NaInS2 (P-3m1)

The starting structure is a calculated one from the Alexandria database (agm003114968).

The geometry is from r2SCAN (VASP, 450 eV cutoff) under symmetry constraints. Single-point runs followed with G0W0@HSE06 (VASP).

Computing times, on virtual CPUs of a shared Intel Xeon server
Method | k-points | One run
r2SCAN (VASP) | 9×9×4 | not given
SCAN (GPAW) | 9×9×4 | 2.3 min on 2 CPUs
TASK (GPAW) | 9×9×4 | 71 s on 2 CPUs
HSE12 (VASP) | 5×5×2 | not given
HSE06 (VASP) | 6×6×3 | not given
G0W0@HSE06 (VASP) | 5×5×2 | not given
evGW0@r2SCAN (VASP) | 5×5×2 | not given
RPA@r2SCAN (VASP) | n/a | not given
One run is the wall time to compute the 4-atom cell from scratch, at fixed geometry with those k-points, plus any analysis of its bands, orbitals and charges, which differs between methods. Semilocal runs correct the energies, forces and stresses of HSE06 (VASP) for a coarse k-mesh, and a single run's time leaves them out. The RPA's time for a cell covers about twenty starts of its program, on the primitive cell and several k-meshes, which count as one run.

The G0W0@HSE06 gap is rough, as its basis and k-mesh aren't fully converged. The formation energy's elemental references include the S8 molecule. A mobility here is the drift mobility that phonons alone allow, with no impurities, defects or alloy disorder; a Hall mobility can be 0.6 to 2 times that. It is from the Boltzmann equation at the r2SCAN geometry, with bands fitted to a separate HSE06 run and spin–orbit coupling added. The phonons and couplings are PBEsol's, as the program for them takes no meta-GGA. The phonons are adjusted to match the speeds of sound and zone-centre vibrations of r2SCAN (VASP), and PBEsol's permittivity is lowered by a rule tuned to measured ones. In tests with r2SCAN the mobility was 0.7 to 1.2 times the highest measured one for the purest crystals (Si, Ge, GaAs and InP). Across 33 crystals this ratio was typically 1.3, as it was with PBEsol, and between 0.8 and 5 in four cases out of five. A change of under about 10% can be numerical. For electrons, two kinds of valley lie so close in energy that HSE06's usual error could change the mobility greatly.

The crystal is trigonal (P-3m1). Its primitive cell in extended XYZ format, in Å:
4
Lattice="3.7957 0 0 -1.8978 3.2872 0 0 0 6.7568" pbc="T T T"
Na 0 0 0
S 0 2.191 1.897
S 1.898 1.096 4.86
In 0 0 3.378

Method | Band gap (eV) | Formation energy (eV/atom) | Volume per atom (Å³) | Electron mobility at 300 K (mean over directions), in cm²/(V s)
r2SCAN | 2.51 | −1.094 | 21.08 | 108.4
G0W0@HSE06 | 3.48 | n/a | n/a | n/a

In r2SCAN the gap is indirect; the valence edge is mainly S p. The self-consistent evGW0@r2SCAN in the program VASP gives a band gap of 3.42 eV.

A sample of this composition has been made, with a cell that fits R-3m (quoted by Hossain et al., 2020).

At 0 K, r2SCAN finds no imaginary vibration at the zone centre. The RPA's numerical error is about 5 meV per atom in a crystal with a clear gap and 15 in one without, or at times three times that, so it doesn't resolve smaller differences. In RPA@r2SCAN (VASP), at the r2SCAN geometry, this crystal's formation energy from the elements is −1.169 eV/atom.